W3VS4Te4 (Pm)

W3VS4Te4 was built from W3MoS4Te4 (Pm; itself made from WTe2 by substitution) by replacing Mo by V.

Structure relaxed by r2SCAN+D3(BJ) in our DFT code. Relaxed separately: PBE+D3(BJ) (our DFT code).

Computing times, on virtual CPUs of a shared Intel Xeon (Granite Rapids) server
Method | k-points | One run
r2SCAN+D3(BJ) (our DFT code) | 5×9×2 | 4.7 min on 1 CPU
r2SCAN+D3(BJ) (VASP) | 5×9×2 | not given
PBE+D3(BJ) (our DFT code) | 5×9×2 | 2.6 min on 1 CPU
r2SCAN (our DFT code) | 5×9×2 | 79 s on 1 CPU
One run is the wall time to compute the 12-atom cell from scratch, at fixed geometry with those k-points, plus any analysis of its bands, orbitals and charges, which differs between methods.

The density of states is a broadened average over interpolated bands, and can be 20% or more from the value at the Fermi level itself. The formation energy's elemental references include the S8 molecule.

The crystal is monoclinic (Pm). Its primitive cell in POSCAR format:
W3VS4Te4
1.0
6.0829 0 0.0166
0 3.2742 0
0.0336 0 13.2745
S V Te W
4 1 4 3
Direct
0.2753 0 0.4035
0.7692 0.5 0.3615
0.9302 0 0.6173
0.0618 0.5 0.1466
0.9713 0 0.0331
0.7256 0.5 0.9072
0.2251 0 0.8661
0.5763 0 0.1426
0.4247 0.5 0.6167
0.0406 0.5 0.4961
0.3286 0.5 0.0167
0.6713 0 0.4832

Property | r2SCAN+D3(BJ) | PBE+D3(BJ)
Formation energy (eV/atom) | −0.522 | −0.480
Volume per atom (Å³) | 22.03 | 21.16
Density of states within 0.4 eV of E_F (states/eV per atom) | 0.34 | 0.37

It has no band gap in r2SCAN+D3(BJ), and the states at the Fermi level are mainly W d, Te p and V d.